Monoclinic VMoCr2C2 from first principles

This crystal was built from WMoCr2C2 (Pm; itself made from W2C by substitution) by replacing W by V.

We optimised the atoms and lattice with plane-wave r2SCAN in our DFT code, keeping the symmetry. For comparison we relaxed it with the hybrid HSE03 (our DFT code) and PBEsol (our DFT code).

Computing times, on virtual CPUs of a shared AMD EPYC server
Method | k-points | One run
r2SCAN (our DFT code) | 9×14×8 | 2.3 min on 1 CPU
PBEsol (our DFT code) | 9×14×8 | 79 s on 1 CPU
rMS-RPBEl (VASP) | 9×14×8 | not given
r2SCAN (our DFT code, second run) | 9×14×8 | 80 s on 1 CPU
HSE03 (our DFT code) | 7×11×7 | 71 s on 4 CPUs
RPA@r2SCAN (VASP) | n/a | not given
One run is the wall time to compute the 6-atom cell from scratch, at fixed geometry with those k-points, plus any analysis of its bands, orbitals and charges, which differs between methods. The RPA's time for a cell covers about twenty starts of its program, on the primitive cell and several k-meshes, which count as one run.

The properties listed below are for a state with no moment on Cr. The formation energy's elemental references include diamond-cubic C. HSE03 tends to make a metal's bands too wide and its moments too large, so a GGA is often nearer to measurement. HSE03 is the screened hybrid HSE with about the range that was first printed for it, which is shorter than HSE06's. The density of states is a broadened average over interpolated bands, and can be 20% or more from the value at the Fermi level itself.

data_VMoCr2C2
_symmetry_space_group_name_H-M 'Pm'
_symmetry_Int_Tables_number 6
_cell_length_a 4.455
_cell_length_b 2.879
_cell_length_c 4.977
_cell_angle_alpha 90
_cell_angle_beta 92.93
_cell_angle_gamma 90
loop_
_atom_site_label
_atom_site_fract_x
_atom_site_fract_y
_atom_site_fract_z
C1 0.0119 0 0.9912
C2 0.4941 0.5 0.5064
Cr1 0.7539 0 0.6495
Cr2 0.2402 0 0.3512
Mo1 0.7425 0.5 0.1587
V1 0.2573 0.5 0.8429

Property | r2SCAN | HSE03 | PBEsol
Formation energy (eV/atom) | −0.176 | n/a | −0.275
Volume per atom (Å³) | 10.63 | 10.39 | 10.46
Bulk modulus (GPa) | 284 | n/a | 289
Density of states at E_F (states/eV per atom) | 0.71 | 0.55 | 0.72
Shear modulus (GPa) | 151 | n/a | 157
Debye temperature from elasticity (K) | 693 | n/a | 705

It has no band gap in r2SCAN, and the states at the Fermi level are mainly Cr d and V d. It has none in HSE03 either. The machine-learned potential SevenNet-l3i5 disagrees on the shear modulus, giving 70 GPa.

At 0 K, PBEsol finds no imaginary vibration at the zone centre. The RPA's numerical error is about 5 meV per atom in a crystal with a clear gap and 15 in one without, or at times three times that, so it doesn't resolve smaller differences. Its formation energies count from magnetic elements whose own energies can be 0.1 to 0.2 eV per atom off. In RPA@r2SCAN (VASP), at the r2SCAN geometry, this crystal's formation energy from the elements is −0.232 eV/atom.